Computed properties of Zr3NbGa2C2 (P-6m2)

This crystal was built from Zr3NbGa2C2 (P3m1) by rearranging the Zr and Nb atoms into a pattern of space group P-6m2.

How was it computed?
The geometry is from r2SCAN (VASP, 520 eV cutoff) under symmetry constraints. Values from PBEsol (VASP) and the machine-learned potential MACE-MPA-0 follow a separate relaxation.

Computing times, on virtual CPUs of a shared Intel Xeon server
Method | k-points | One run
r2SCAN (VASP) | 12×12×1 | not given
r2SCAN (GPAW) | 12×12×1 | 21 min on 8 CPUs
PBEsol (VASP) | 12×12×1 | not given
OFR2 (VASP) | 12×12×1 | not given
MACE-MPA-0 | n/a | under 1 s on 1 CPU
PBEsol+DMFT (w2dynamics) | 12×12×1 | not given
One run is the wall time to compute the 16-atom cell from scratch, at fixed geometry with those k-points, plus any analysis of its bands, orbitals and charges, which differs between methods. DMFT's k-points and times are for primitive cells, which can have fewer atoms, and one run covers its bands and all the iterations of its loop.

The formation energy's elemental references include diamond-cubic C. The density of states is a broadened average over interpolated bands, and can be 20% or more from the value at the Fermi level itself.

What does the calculation predict?
Method | Formation energy (eV/atom) | Volume per atom (Å³) | Bulk modulus (GPa) | Density of states within 0.4 eV of E_F (states/eV per atom)
r2SCAN | −0.808 | 16.28 | n/a | 0.34
PBEsol | −0.755 | 15.92 | n/a | 0.38
MACE-MPA-0 | −0.709 | 16.43 | 126 | n/a

It has no band gap in r2SCAN, and the states at the Fermi level are mainly Zr d and Nb d. Dynamical mean-field theory (PBEsol+DMFT in w2dynamics; U = 3 eV and J = 0.48 eV on Nb d) describes the paramagnet at 600 K. Such results depend on U and J. The paramagnet is a Fermi liquid. It has a mass enhancement of 1.0 and no large unscreened d moment.

What is known of its stability?
At 0 K, MACE-MPA-0 finds no imaginary vibration in a supercell of 64 atoms.

Where are the atoms?
data_Zr3NbGa2C2
_symmetry_space_group_name_H-M 'P-6m2'
_symmetry_Int_Tables_number 187
_cell_length_a 3.276
_cell_length_b 3.276
_cell_length_c 28.031
_cell_angle_alpha 90
_cell_angle_beta 90
_cell_angle_gamma 120
loop_
_atom_site_label
_atom_site_fract_x
_atom_site_fract_y
_atom_site_fract_z
C1 0.3333 0.6667 0.1275
C2 0.3333 0.6667 0.3724
Ga1 0.6667 0.3333 0.2542
Ga2 0 0 0
Ga3 0 0 0.5
Zr1 0.6667 0.3333 0.0822
Zr2 0.6667 0.3333 0.4191
Zr3 0 0 0.1735
Nb1 0 0 0.3309